Sc2ZrNiCu2Ga3 (Amm2)

This crystal was modelled from Sc2ZrNiCu2Al3 (Amm2) by replacing Al by Ga.

Structure relaxed by r2SCAN in a DFT program. Relaxed separately: the hybrid HSE06, PBEsol and the machine-learned potential PET-OMat-S.

Computing times, on virtual CPUs of a shared AMD EPYC server
Method | k-points | One run
r2SCAN | 9×5×5 | 87 s on 1 CPU
PBEsol | 9×5×5 | 58 s on 1 CPU
r2SCAN (second run) | 9×5×5 | 71 s on 1 CPU
HSE06 | 9×5×5 | 2 min on 6 CPUs
PET-OMat-S | n/a | under 1 s on 1 CPU
One run is the wall time to compute the 9-atom cell from scratch, at fixed geometry with those k-points, plus any analysis of its bands, orbitals and charges, which differs between methods.

The properties listed below are for a state with no moment on Ni. HSE06 tends to make a metal's bands too wide and its moments too large, so a GGA is often nearer to measurement. The density of states is a broadened average over interpolated bands, and can be 20% or more from the value at the Fermi level itself. A review of the runs doubts the shear modulus from PET-OMat-S, as this method may have relaxed the cell to another structure than the given one.

The crystal is orthorhombic (Amm2). Its primitive cell in extended XYZ format, in Å:
9
Lattice="0 0 3.451 3.505 5.9778 0 -6.9296 -0.0076 0" pbc="T T T"
Ga -3.238 5.646 1.726
Ga 0.213 2.763 1.726
Ga -2.493 1.212 1.726
Sc -4.865 1.214 0
Sc 1.408 4.812 0
Ni -0.701 1.223 0
Cu -0.664 5.204 1.726
Cu -4.157 3.201 1.726
Zr -2.071 3.61 0

Property | r2SCAN | HSE06 | PBEsol | PET-OMat-S
Formation energy (eV/atom) | −0.583 | −0.585 | −0.579 | −0.530
Volume per atom (Å³) | 15.87 | 16.04 | 15.55 | 16.24
Bulk modulus (GPa) | 121 | n/a | 123 | 106
Density of states within 0.4 eV of E_F (states/eV per atom) | 0.47 | 0.37 | 0.52 | n/a
Shear modulus (GPa) | 57 | n/a | 55 | 47
Debye temperature from elasticity (K) | 385 | n/a | 377 | 353

It has no band gap in r2SCAN. It has none in HSE06 either.

At 0 K, PBEsol finds no imaginary vibration at the zone centre.